Relaxed structures: SnSi3O8

Biaxial strain was applied to SnSi3O8 in the (0001) plane. Positive strain is tensile. The atoms and the rest of the lattice relaxed, so that the only stress is the imposed one.

SnSi3O8 (P3), -3% biaxial strain in the (0001) plane, relaxed in PBEsol (VASP):
{"group": "P3", "cell": {"a": 5.044, "c": 9.11}, "sites": [["O", "1b", "1/3", "2/3", 0.2715], ["O", "1c", "2/3", "1/3", 0.7452], ["O", "3d", 0.0002, 0.5899, 0.5089], ["O", "3d", 0.3592, 0.0367, 0.9855], ["Si", "1b", "1/3", "2/3", 0.4481], ["Si", "1c", "2/3", "1/3", 0.5682], ["Si", "1c", "2/3", "1/3", 0.9221], ["Sn", "1b", "1/3", "2/3", 0.0618]]}

SnSi3O8 (P3), -1.5% biaxial strain in the (0001) plane, relaxed in PBEsol (VASP):
{"group": "P3", "cell": {"a": 5.122, "c": 9.066}, "sites": [["O", "1b", "1/3", "2/3", 0.2709], ["O", "1c", "2/3", "1/3", 0.7454], ["O", "3d", 0.0002, 0.5746, 0.5087], ["O", "3d", 0.3668, 0.0365, 0.9861], ["Si", "1b", "1/3", "2/3", 0.4484], ["Si", "1c", "2/3", "1/3", 0.5676], ["Si", "1c", "2/3", "1/3", 0.9232], ["Sn", "1b", "1/3", "2/3", 0.0601]]}

SnSi3O8 (P3), +1.5% biaxial strain in the (0001) plane, relaxed in PBEsol (VASP):
{"group": "P3", "cell": {"a": 5.278, "c": 8.986}, "sites": [["O", "1b", "1/3", "2/3", 0.2698], ["O", "1c", "2/3", "1/3", 0.7458], ["O", "3d", 0.0003, 0.5284, 0.5085], ["O", "3d", 0.3834, 0.0357, 0.9871], ["Si", "1b", "1/3", "2/3", 0.4488], ["Si", "1c", "2/3", "1/3", 0.5663], ["Si", "1c", "2/3", "1/3", 0.9252], ["Sn", "1b", "1/3", "2/3", 0.0571]]}

SnSi3O8 (P3), +3% biaxial strain in the (0001) plane, relaxed in PBEsol (VASP):
{"group": "P3", "cell": {"a": 5.356, "c": 8.929}, "sites": [["O", "1b", "1/3", "2/3", 0.27], ["O", "1c", "2/3", "1/3", 0.7453], ["O", "3d", 0.0003, 0.4995, 0.5085], ["O", "3d", 0.3925, 0.0352, 0.9876], ["Si", "1b", "1/3", "2/3", 0.4502], ["Si", "1c", "2/3", "1/3", 0.5646], ["Si", "1c", "2/3", "1/3", 0.9259], ["Sn", "1b", "1/3", "2/3", 0.056]]}

SnSi3O8 (P3), +3% biaxial strain in the (0001) plane, other dimensions held, relaxed in PBEsol (VASP):
{"group": "P3", "cell": {"a": 5.356, "c": 9.026}, "sites": [["O", "1b", "1/3", "2/3", 0.2711], ["O", "1c", "2/3", "1/3", 0.745], ["O", "3d", 0.0002, 0.5, 0.5087], ["O", "3d", 0.395, 0.034, 0.9864], ["Si", "1b", "1/3", "2/3", 0.4503], ["Si", "1c", "2/3", "1/3", 0.5655], ["Si", "1c", "2/3", "1/3", 0.9243], ["Sn", "1b", "1/3", "2/3", 0.0584]]}
